BaInAlO4 (I4mm)

This crystal was derived from BaLaFeO4 (I4mm) by replacing Fe by Al, then replacing La by In.

PBEsol: plane-wave DFT (VASP), gave the structure
HSE06: hybrid DFT (VASP), relaxed for itself
SevenNet-l3i5: machine-learned potential, relaxed for itself
r2SCAN: meta-GGA DFT (VASP), relaxed for itself

Computing times, on virtual CPUs of a shared Intel Xeon server
Method | k-points | One run
PBEsol (VASP) | 7×7×7 | 63 s on 1 CPU
r2SCAN (VASP) | 7×7×7 | 2.2 min on 1 CPU
SCAN+rVV10 (VASP) | 7×7×7 | 2.2 min on 1 CPU
HSE06 (VASP) | 4×4×4 | 4.6 min on 16 CPUs
RPA@r2SCAN (VASP) | n/a | 23 min on 16 CPUs
SevenNet-l3i5 | n/a | under 1 s on 1 CPU
One run is the wall time to compute the 7-atom cell from scratch, at fixed geometry with those k-points, plus any analysis of its bands, orbitals and charges, which differs between methods. Semilocal runs correct the energies, forces and stresses of HSE06 (VASP) for a coarse k-mesh, and a single run's time leaves them out. The RPA's time for a cell covers about twenty starts of its program, on the primitive cell and several k-meshes, which count as one run.

A machine-learned potential finds that this structure, once disturbed, distorts and gains at least 75 meV per atom. The HSE06 k-mesh is coarse, which can put its gap about 0.1 eV off.

{"space_group": "I4mm (No. 107)", "abc_angstrom": [3.691, 3.691, 13.298], "angles": [90, 90, 90], "sites": [["O", "2a", 0, 0, 0.5612], ["O", "2a", 0, 0, 0.1931], ["O", "4b", 0, 0.5, 0.3412], ["Al", "2a", 0, 0, 0.3259], ["Ba", "2a", 0, 0, 0.0049], ["In", "2a", 0, 0, 0.716]]}

Al has 5 O at 1.77 to 1.86 Å.

Property | PBEsol | HSE06 | SevenNet-l3i5 | r2SCAN
Band gap (eV) | 1.04 | 2.64 | n/a | 1.63
Formation energy (eV/atom) | −2.341 | −2.319 | −2.204 | −2.524
Volume per atom (Å³) | 12.94 | 13.05 | 13.68 | 13.10
Harmonic-mean electron mass (m_e) | n/a | n/a | n/a | 0.315
Harmonic-mean hole mass (m_e) | n/a | n/a | n/a | 1.50
Highest TO phonon at Γ (cm⁻¹) | 760 | n/a | 761 | 786

In PBEsol the gap is indirect; the valence edge is mainly O p.

At 0 K, PBEsol finds it unstable, with imaginary vibration at the zone centre (down to 117i cm⁻¹). The RPA's numerical error is about 5 meV per atom in a crystal with a clear gap and 15 in one without, or at times three times that, so it doesn't resolve smaller differences. In RPA@r2SCAN (VASP), at the PBEsol geometry and so with some strain energy, this crystal's formation energy from the elements is −2.519 eV/atom.